Computed properties of Y4ScAu5 (P4/mmm)

The starting structure is a calculated one from the Alexandria database (agm003640152).

We optimised the atoms and lattice with plane-wave r2SCAN in our DFT code, keeping the symmetry. We then ran the hybrid HSE06 (our DFT code) on the result. For comparison we relaxed it with PBEsol (our DFT code) and the machine-learned potential SevenNet-l3i5.

Computing times, on virtual CPUs of a shared Intel Xeon server
Method | k-points | One run
r2SCAN (our DFT code) | 9×9×2 | 70 s on 2 CPUs
r2SCAN (VASP) | 9×9×2 | not given
PBEsol (our DFT code) | 9×9×2 | 75 s on 1 CPU
r2SCAN+SOC (our DFT code) | 9×9×2 | 2.6 min on 2 CPUs
HSE06 (our DFT code) | 9×9×2 | 92 s on 8 CPUs
HISS (our DFT code) | 9×9×2 | 98 s on 8 CPUs
SevenNet-l3i5 | n/a | under 1 s on 1 CPU
One run is the wall time to compute the 10-atom cell from scratch, at fixed geometry with those k-points, plus any analysis of its bands, orbitals and charges, which differs between methods.

HSE06 tends to make a metal's bands too wide and its moments too large, so a GGA is often nearer to measurement. The density of states is a broadened average over interpolated bands, and can be 20% or more from the value at the Fermi level itself.

Property | Method and value
Formation energy (eV/atom) | r2SCAN gives −0.916, PBEsol gives −0.853, SevenNet-l3i5 gives −0.859
Volume per atom (Å³) | r2SCAN gives 22.30, PBEsol gives 21.68, SevenNet-l3i5 gives 22.81
Bulk modulus (GPa) | PBEsol gives 99, SevenNet-l3i5 gives 88
Density of states at E_F (states/eV per atom) | r2SCAN gives 0.56, HSE06 gives 0.48, PBEsol gives 0.66
Highest phonon at Γ (cm⁻¹) | PBEsol gives 219, SevenNet-l3i5 gives 196

It has no band gap in r2SCAN. It has none in HSE06 or HISS either.

At 0 K, PBEsol finds no imaginary vibration at the zone centre, though SevenNet-l3i5 finds it unstable, with imaginary vibration in a supercell of 40 atoms (down to 29i cm⁻¹).

data_Y4ScAu5
_symmetry_space_group_name_H-M 'P4/mmm'
_symmetry_Int_Tables_number 123
_cell_length_a 3.561
_cell_length_b 3.561
_cell_length_c 17.59
_cell_angle_alpha 90
_cell_angle_beta 90
_cell_angle_gamma 90
loop_
_atom_site_label
_atom_site_fract_x
_atom_site_fract_y
_atom_site_fract_z
Sc1 0 0 0
Y1 0 0 0.1935
Y2 0 0 0.3981
Au1 0.5 0.5 0.5
Au2 0.5 0.5 0.0875
Au3 0.5 0.5 0.2962